Relaxed structures: Sr2PbMgNb2O9

Hydrostatic pressure was applied to Sr2PbMgNb2O9. The atoms and the lattice relaxed at each pressure.

Sr2PbMgNb2O9 (P-3m1), at 5 GPa, relaxed in PBE:
{"group": "P-3m1", "cell": {"a": 5.658, "c": 6.93}, "sites": [["Mg", "1b", 0, 0, 0.5], ["Nb", "2d", "1/3", "2/3", 0.182], ["O", "3e", 0, 0.5, 0], ["O", "6i", 0.1696, 0.3392, 0.3315], ["Pb", "1a", 0, 0, 0], ["Sr", "2d", "1/3", "2/3", 0.6687]]}

Sr2PbMgNb2O9 (P-3m1), at 10 GPa, relaxed in PBE:
{"group": "P-3m1", "cell": {"a": 5.603, "c": 6.863}, "sites": [["Mg", "1b", 0, 0, 0.5], ["Nb", "2d", "1/3", "2/3", 0.1823], ["O", "3e", 0, 0.5, 0], ["O", "6i", 0.1688, 0.3376, 0.3325], ["Pb", "1a", 0, 0, 0], ["Sr", "2d", "1/3", "2/3", 0.6676]]}

Sr2PbMgNb2O9 (P-3m1), at 15 GPa, relaxed in PBE:
{"group": "P-3m1", "cell": {"a": 5.554, "c": 6.804}, "sites": [["Mg", "1b", 0, 0, 0.5], ["Nb", "2d", "1/3", "2/3", 0.1827], ["O", "3e", 0, 0.5, 0], ["O", "6i", 0.1681, 0.3361, 0.3334], ["Pb", "1a", 0, 0, 0], ["Sr", "2d", "1/3", "2/3", 0.667]]}

Sr2PbMgNb2O9 (P-3m1), at 20 GPa, relaxed in PBE:
{"group": "P-3m1", "cell": {"a": 5.511, "c": 6.752}, "sites": [["Mg", "1b", 0, 0, 0.5], ["Nb", "2d", "1/3", "2/3", 0.183], ["O", "3e", 0, 0.5, 0], ["O", "6i", 0.1674, 0.3349, 0.3341], ["Pb", "1a", 0, 0, 0], ["Sr", "2d", "1/3", "2/3", 0.6666]]}
